Relaxed structures: HfTi2N3

A uniaxial stress strained HfTi2N3 along [100]. Positive strain is tensile. Indices refer to the conventional cell of the ordered crystal (Immm). On the cubic axes of the simpler crystal in which Ti and Hf aren't told apart, [100] is of the type <110>. The atoms and the rest of the lattice relaxed, so that the only stress is the imposed one.

HfTi2N3 (Immm), -2.4% uniaxial strain along [100], relaxed in PBE (VASP):
{"group": "Immm", "cell": {"a": 3.014, "b": 4.374, "c": 9.337}, "sites": [["Hf", "2a", 0, 0, 0], ["N", "2d", 0, 0.5, 0], ["N", "4j", 0, 0.5, 0.3292], ["Ti", "4i", 0, 0, 0.3291]]}

HfTi2N3 (Immm), -1.2% uniaxial strain along [100], relaxed in PBE (VASP):
{"group": "Immm", "cell": {"a": 3.051, "b": 4.366, "c": 9.297}, "sites": [["Hf", "2a", 0, 0, 0], ["N", "2d", 0, 0.5, 0], ["N", "4j", 0, 0.5, 0.3296], ["Ti", "4i", 0, 0, 0.3289]]}

HfTi2N3 (Immm), +1.2% uniaxial strain along [100], relaxed in PBE (VASP):
{"group": "Immm", "cell": {"a": 3.125, "b": 4.351, "c": 9.224}, "sites": [["Hf", "2a", 0, 0, 0], ["N", "2d", 0, 0.5, 0], ["N", "4j", 0, 0.5, 0.3303], ["Ti", "4i", 0, 0, 0.3288]]}

HfTi2N3 (Immm), +2.4% uniaxial strain along [100], relaxed in PBE (VASP):
{"group": "Immm", "cell": {"a": 3.162, "b": 4.344, "c": 9.189}, "sites": [["Hf", "2a", 0, 0, 0], ["N", "2d", 0, 0.5, 0], ["N", "4j", 0, 0.5, 0.3307], ["Ti", "4i", 0, 0, 0.3289]]}

HfTi2N3 (Immm), +2.4% uniaxial strain along [100], other dimensions held, relaxed in PBE (VASP):
{"group": "Immm", "cell": {"a": 3.162, "b": 4.359, "c": 9.26}, "sites": [["Hf", "2a", 0, 0, 0], ["N", "2d", 0, 0.5, 0], ["N", "4j", 0, 0.5, 0.3309], ["Ti", "4i", 0, 0, 0.3283]]}
